Crystal record: DyGd2Au2Ga9 (C2/m)

The starting structure is that of Dy3Pd2Ga9 (Immm), with the Dy on one of its sites replaced by Gd, and Pd replaced by Au.

VASP relaxed the atoms and the lattice in PBE+U, with PBE PAW potentials (Ga_d, Gd, Dy_3, Au), a 520 eV cutoff, Gaussian smearing of 0.1 eV, U = 6 eV on Gd f and 3×3×4 k-points along the computed cell's own vectors. The spins are collinear and spin–orbit coupling is left out, so no moment has an orbital part. An atom's moment is the part within a sphere round it, so the atoms' moments needn't add up to the cell's. In a test, a search of spin orders like the one below ended with antiparallel spins for three in four known antiferromagnets, and with parallel ones for seven in eight ferromagnets.

Computing times, on virtual CPUs of a shared Intel Xeon server
Method | k-points | Work | Runs | Total CPU time
PBE+U (VASP) | 3×3×4 | 1 cell of 28 atoms, relaxed | 9 | 44 h
A total includes any relaxation, mostly from another method's geometry, and further runs for band edges, spin states, other properties or references, whose cells and meshes can differ.

The relaxed crystal lies within 0.1 Å of the higher symmetry Immm. In a test of crystals so near a higher symmetry, about one in twenty had stopped over 1 meV per atom short of its minimum. The 4f electrons of Dy are frozen in the core, as in Dy³⁺, so no computed moment includes theirs. By Hund's rules the free ion has 10 μB, from spin and orbit together, and a crystal's field can lower that. The PBE+U formation energy is against the pure elements, each relaxed by the same method, and has no fitted corrections. In a test on known compounds, such values lay typically 0.05 eV per atom from measured enthalpies, and over 0.18 in one case of ten. It doesn't show whether the crystal is stable against other compounds.

The crystal is monoclinic (C2/m). Its 28-atom cell in extended XYZ format, in Å:
28
Lattice="-2.1509 5.1725 6.2138 2.1509 -5.1725 6.2138 8.5394 -0.0266 0" pbc="T T T"
Ga -0.008 2.817 7.933
Ga 4.278 -2.83 4.495
Ga 4.278 -2.83 7.933
Ga -0.008 2.817 4.495
Ga 2.149 -1.267 4.152
Ga 2.121 1.253 8.275
Ga 2.121 1.253 4.152
Ga 2.149 -1.267 8.275
Ga 2.135 -0.007 0
Ga 4.262 2.803 7.933
Ga 8.548 -2.843 4.495
Ga 8.548 -2.843 7.933
Ga 4.262 2.803 4.495
Ga 6.419 -1.28 4.152
Ga 6.39 1.24 8.275
Ga 6.39 1.24 4.152
Ga 6.419 -1.28 8.275
Ga 6.405 -0.02 0
Gd 0 0 10.204
Gd 0 0 2.224
Gd 4.27 -0.013 10.204
Gd 4.27 -0.013 2.224
Dy 0 0 6.214
Dy 4.27 -0.013 6.214
Au 2.14 -2.906 6.214
Au 2.13 2.892 6.214
Au 6.409 -2.919 6.214
Au 6.4 2.879 6.214

Spin moments in μB, without the 4f electrons of Dy, in the same order of atoms:
PBE+U: 0.00 0.00 0.00 0.00 0.00 0.00 0.00 0.00 0.00 0.00 0.00 0.00 0.00 0.00 0.00 0.00 0.00 0.00 6.94 −6.94 −6.94 6.94 0.00 0.00 0.00 0.00 0.00 0.00

Property | Method and value
Net spin moment of the 28-atom cell, without the 4f electrons of Dy | PBE+U gives 0.00 μB
Formation energy | PBE+U gives −0.528 eV/atom
Volume | PBE+U gives 19.58 Å³ per atom

In PBE+U the state given has antiparallel spins that cancel, and no gap or one of under 0.1 eV. Its spins started with sizes of 7 μB on Gd. The cell was doubled to hold this order. The crystal was first relaxed from a start with parallel spins, and two other patterns of signs were then tried at that geometry. The lower lay 3 meV per atom of Gd below the first state, so it was relaxed in its turn and is the one given. The first had parallel spins, with a net moment of 28.60 μB for this cell. So small a difference leaves the true order open. The relaxation kept the symmetry of the atoms and their starting spins. Any distortions of under 0.02 Å were then averaged out. The crystal started in the space group Immm and ended in C2/m. That change may belong to this one state at 0 K, and need not be seen in a sample.